Crystal record: ZrSc7Bi4 (I-42m)

ZrSc7Bi4 was built from Sc2Sb (P4/nmm) by replacing 12.5% of the Sc by Zr in an ordered pattern, then replacing Sb by Bi.

Method
The DFT code relaxed the cell in r2SCAN, with the DFT code's soft PAW datasets, plane waves to 500 eV, Gaussian smearing of 0.1 eV. A copy was also relaxed with the hybrid HSE06, PBEsol and the machine-learned potential PET-OMat-S.

Computing times, on virtual CPUs of a shared AMD EPYC server
Method | k-points | One run
r2SCAN | 6×6×6 | 1.8 min on 1 CPU
PBEsol | 6×6×6 | 77 s on 1 CPU
r2SCAN+SOC | 6×6×6 | 2.8 min on 2 CPUs
HSE06 | 6×6×6 | 2 min on 12 CPUs
PET-OMat-S | n/a | under 1 s on 1 CPU
One run is the wall time to compute the 12-atom cell from scratch, at fixed geometry with those k-points, plus any analysis of its bands, orbitals and charges, which differs between methods.

HSE06 tends to make a metal's bands too wide and its moments too large, so a GGA is often nearer to measurement. The density of states is a broadened average over interpolated bands, and can be 20% or more from the value at the Fermi level itself.

Structure
data_ZrSc7Bi4
_symmetry_space_group_name_H-M 'I-42m'
_symmetry_Int_Tables_number 121
_cell_length_a 6.085
_cell_length_b 6.085
_cell_length_c 15.862
_cell_angle_alpha 90
_cell_angle_beta 90
_cell_angle_gamma 90
loop_
_atom_site_label
_atom_site_fract_x
_atom_site_fract_y
_atom_site_fract_z
Zr1 0 0 0
Sc1 0 0 0.5
Sc2 0 0.5 0
Sc3 0.2536 0.2536 0.3321
Bi1 0.2526 0.2526 0.1424

Stability
At 0 K, r2SCAN finds no imaginary vibration at the zone centre.

Properties
Formation energy (eV/atom): r2SCAN gives −0.650, HSE06 gives −0.652, PBEsol gives −0.600, PET-OMat-S gives −0.511
Volume per atom (Å³): r2SCAN gives 24.47, HSE06 gives 24.33, PBEsol gives 23.69, PET-OMat-S gives 24.90
Bulk modulus (GPa): PBEsol gives 74, PET-OMat-S gives 66
Density of states within 0.4 eV of E_F (states/eV per atom): r2SCAN gives 0.82, HSE06 gives 0.62, PBEsol gives 0.89
Shear modulus (GPa): PBEsol gives 36, PET-OMat-S gives 28
Debye temperature from elasticity (K): PBEsol gives 256, PET-OMat-S gives 228
Highest phonon at Γ (cm⁻¹): r2SCAN gives 265, PBEsol gives 265, PET-OMat-S gives 251

It has no band gap in r2SCAN, and the states at the Fermi level are mainly Sc d. It has none in HSE06 either.